Relaxed structures: ScMnPt2

In ScMnPt2, one Mn atom in 8 was replaced by Fe or Mo. All runs used one cell of 32 atoms, in which the atoms and the lattice relaxed.

ScMnPt2 (P4/mmm), spin-polarized, relaxed in r2SCAN:
{"group": "P4/mmm", "cell": {"a": 4.119, "c": 3.742}, "sites": [["Mn", "1c", 0.5, 0.5, 0], ["Pt", "2e", 0, 0.5, 0.5], ["Sc", "1a", 0, 0, 0]]}

Fe substituting for Mn in ScMnPt2 (P4/mmm), 1 in 8, spin-polarized, relaxed in r2SCAN:
{"group": "I4/mmm", "cell": {"a": 8.214, "c": 14.987}, "sites": [["Fe", "2b", 0, 0, 0.5], ["Mn", "2a", 0, 0, 0], ["Mn", "4c", 0, 0.5, 0], ["Mn", "4d", 0, 0.5, 0.25], ["Mn", "4e", 0, 0, 0.2477], ["Pt", "16n", 0, 0.2489, 0.3733], ["Pt", "16n", 0, 0.2503, 0.1237], ["Sc", "8f", 0.25, 0.25, 0.25], ["Sc", "8h", 0.2437, 0.2437, 0.5]]}

Fe substituting for Mn in ScMnPt2 (P4/mmm), 1 in 8, spin-polarized, relaxed in PBEsol:
{"group": "I4/mmm", "cell": {"a": 8.098, "c": 14.925}, "sites": [["Fe", "2a", 0, 0, 0], ["Mn", "2b", 0, 0, 0.5], ["Mn", "4c", 0, 0.5, 0], ["Mn", "4d", 0, 0.5, 0.25], ["Mn", "4e", 0, 0, 0.2521], ["Pt", "16n", 0, 0.249, 0.1264], ["Pt", "16n", 0, 0.2503, 0.3762], ["Sc", "8f", 0.25, 0.25, 0.25], ["Sc", "8h", 0.2441, 0.2441, 0]]}

Mo substituting for Mn in ScMnPt2 (P4/mmm), 1 in 8, spin-polarized, relaxed in r2SCAN:
{"group": "I4/mmm", "cell": {"a": 8.283, "c": 14.961}, "sites": [["Mn", "2a", 0, 0, 0], ["Mn", "4c", 0, 0.5, 0], ["Mn", "4d", 0, 0.5, 0.25], ["Mn", "4e", 0, 0, 0.2478], ["Mo", "2b", 0, 0, 0.5], ["Pt", "16n", 0, 0.2502, 0.1251], ["Pt", "16n", 0, 0.2511, 0.3722], ["Sc", "8f", 0.25, 0.25, 0.25], ["Sc", "8h", 0.2472, 0.2472, 0.5]]}

Mo substituting for Mn in ScMnPt2 (P4/mmm), 1 in 8, spin-polarized, relaxed in PBEsol:
{"group": "I4/mmm", "cell": {"a": 8.109, "c": 15.002}, "sites": [["Mn", "2a", 0, 0, 0], ["Mn", "4c", 0, 0.5, 0], ["Mn", "4d", 0, 0.5, 0.25], ["Mn", "4e", 0, 0, 0.2485], ["Mo", "2b", 0, 0, 0.5], ["Pt", "16n", 0, 0.2497, 0.1249], ["Pt", "16n", 0, 0.253, 0.3731], ["Sc", "8f", 0.25, 0.25, 0.25], ["Sc", "8h", 0.2462, 0.2462, 0.5]]}
